Relaxed structures: PbWS4

Films of PbWS4 with (001) faces were cut to different thicknesses. Each has the bulk's composition, and bare surfaces. Indices refer to the conventional cell of the ordered crystal (I41/a). The in-plane lattice was held at the bulk's, and all atoms relaxed.

The (001) surface of PbWS4 (I41/a), 3.9 Å film, relaxed in PBEsol:
6
Lattice="6.1592 0 0 0 6.1592 0 0 0 15.4417" pbc="T T F"
S 1.236 0.254 6.43
S 4.923 2.825 6.43
W 0 1.54 7.721
Pb 3.08 4.619 7.721
S 4.874 0.304 9.012
S 1.285 2.776 9.012

The (001) surface of PbWS4 (I41/a), 7.8 Å film, relaxed in PBEsol:
12
Lattice="6.1592 0 0 0 6.1592 0 0 0 19.3182" pbc="T T F"
S 5.297 3.108 6.469
S 0.862 6.131 6.469
W 0 1.54 7.712
Pb 3.08 4.619 7.93
S 4.547 0.66 8.953
S 1.612 2.42 8.953
S 4.547 3.739 10.365
S 1.612 5.5 10.365
Pb 3.08 1.54 11.388
W 0 4.619 11.606
S 5.297 0.028 12.849
S 0.862 3.051 12.849

The (001) surface of PbWS4 (I41/a), 11.6 Å film, relaxed in PBEsol:
18
Lattice="6.1592 0 0 0 6.1592 0 0 0 23.1947" pbc="T T F"
S 5.292 3.113 6.466
S 0.867 6.126 6.466
W 0 1.54 7.71
Pb 3.08 4.619 7.884
S 4.542 0.681 8.953
S 1.618 2.398 8.953
S 4.536 3.769 10.385
S 1.623 5.47 10.385
Pb 3.08 1.54 11.597
W 0 4.619 11.597
S 5.309 0.084 12.81
S 0.85 2.996 12.81
S 2.221 0.078 14.241
S 3.938 3.002 14.241
Pb 0 1.54 15.311
W 3.08 4.619 15.485
S 1.506 3.752 16.728
S 4.653 5.486 16.728

The (001) surface of PbWS4 (I41/a), 15.5 Å film, relaxed in PBEsol:
24
Lattice="6.1592 0 0 0 6.1592 0 0 0 27.0712" pbc="T T F"
S 5.297 3.112 6.467
S 0.863 6.126 6.467
W 0 1.54 7.711
Pb 3.08 4.619 7.891
S 4.542 0.678 8.953
S 1.618 2.402 8.953
S 4.529 3.77 10.374
S 1.63 5.469 10.374
Pb 3.08 1.54 11.537
W 0 4.619 11.589
S 5.34 0.085 12.81
S 0.819 2.994 12.81
S 2.26 0.085 14.261
S 3.899 2.994 14.261
Pb 0 1.54 15.534
W 3.08 4.619 15.483
S 1.449 3.77 16.697
S 4.71 5.469 16.697
S 1.462 0.678 18.118
S 4.697 2.402 18.118
Pb 0 4.619 19.18
W 3.08 1.54 19.36
S 2.217 3.112 20.605
S 3.942 6.126 20.605
